Crystal record: Y3Fe4B4C3 (I4/mmm)

The starting structure is a calculated one from the Open Quantum Materials Database.

The geometry is from PBEsol (our DFT code, 420 eV cutoff) under symmetry constraints. Single-point runs followed with mBEEF (VASP) and r2SCAN (VASP).

Computing times, on virtual CPUs of a shared AMD EPYC server
Method | k-points | One run
PBEsol (our DFT code) | 9×9×9 | 74 s on 1 CPU
mBEEF (VASP) | 9×9×9 | not given
r2SCAN (VASP) | 9×9×9 | not given
HISS (our DFT code) | 5×5×5 | 59 s on 6 CPUs
HSE06 (our DFT code) | 5×5×5 | 74 s on 6 CPUs
PBEsol+DMFT (w2dynamics) | 10×10×10 | not given
One run is the wall time to compute the 14-atom cell from scratch, at fixed geometry with those k-points, plus any analysis of its bands, orbitals and charges, which differs between methods. DMFT's k-points and times are for primitive cells, which can have fewer atoms, and one run covers its bands and all the iterations of its loop.

The formation energy's elemental references include diamond-cubic C. mBEEF is a meta-GGA that was fitted to molecules, solids and adsorption together. The density of states is a broadened average over interpolated bands, and can be 20% or more from the value at the Fermi level itself. The spins were started parallel, and another order may lie lower.

Tetragonal, I4/mmm (No. 139), with a = 3.465 Å, c = 26.644 Å
B 4e (0, 0, 0.1504), 4e (0, 0, 0.4442)
C 2b (0, 0, 1/2), 4e (0, 0, 0.2066)
Fe 8g (0, 1/2, 0.1021)
Y 2a (0, 0, 0), 4e (0, 0, 0.2978)

Property | Method and value
Formation energy (eV/atom) | PBEsol gives −0.405
Bulk modulus (GPa) | PBEsol gives 178
Density of states within 0.4 eV of E_F (states/eV per atom) | PBEsol gives 0.53, mBEEF gives 0.44, r2SCAN gives 0.45
Shear modulus (GPa) | PBEsol gives 89

At 0 K, PBEsol finds no imaginary vibration at the zone centre.